Relaxed structures: GaBP2

Films of GaBP2 with (11-20) faces were cut to different thicknesses. Each has the bulk's composition, and bare surfaces. The in-plane lattice was held at the bulk's, and all atoms relaxed.

The (11-20) surface of GaBP2 (P3m1), 3.5 Å film, relaxed in PBEsol (VASP):
8
Lattice="5.906 0 0 0 6.0424 0 0 0 14.7441" pbc="T T F"
P 1.874 1.122 6.152
P 5.257 2.911 6.737
B 0.19 1.23 7.024
Ga 3.015 2.794 7.176
Ga 3.015 5.816 7.568
B 0.19 4.251 7.72
P 5.257 5.932 8.007
P 1.874 4.143 8.592

The (11-20) surface of GaBP2 (P3m1), 5.2 Å film, relaxed in PBEsol (VASP):
12
Lattice="5.906 0 0 0 6.0424 0 0 0 16.4883" pbc="T T F"
P 1.865 0.883 6.218
P 5.367 3.047 6.521
Ga 3.074 2.765 6.684
B 0.176 1.292 6.973
Ga 2.877 0.129 8.244
B 5.866 4.022 8.244
P 1.935 4.052 8.244
P 5.27 6.034 8.244
B 0.176 1.292 9.515
Ga 3.074 2.765 9.805
P 5.367 3.047 9.967
P 1.865 0.883 10.271

The (11-20) surface of GaBP2 (P3m1), 7.0 Å film, relaxed in PBEsol (VASP):
16
Lattice="5.906 0 0 0 6.0424 0 0 0 18.2324" pbc="T T F"
P 1.87 0.91 6.1
P 5.333 3.005 6.695
Ga 3.045 2.729 6.775
B 0.22 1.255 6.975
Ga 2.935 0.08 8.03
P 5.305 0.01 8.239
P 1.972 4.053 8.282
B 5.897 4.071 8.315
B 5.897 1.05 9.918
P 1.972 1.032 9.95
P 5.305 3.031 9.993
Ga 2.935 3.101 10.202
B 0.22 4.276 11.257
Ga 3.045 5.75 11.457
P 5.333 6.026 11.538
P 1.87 3.931 12.133
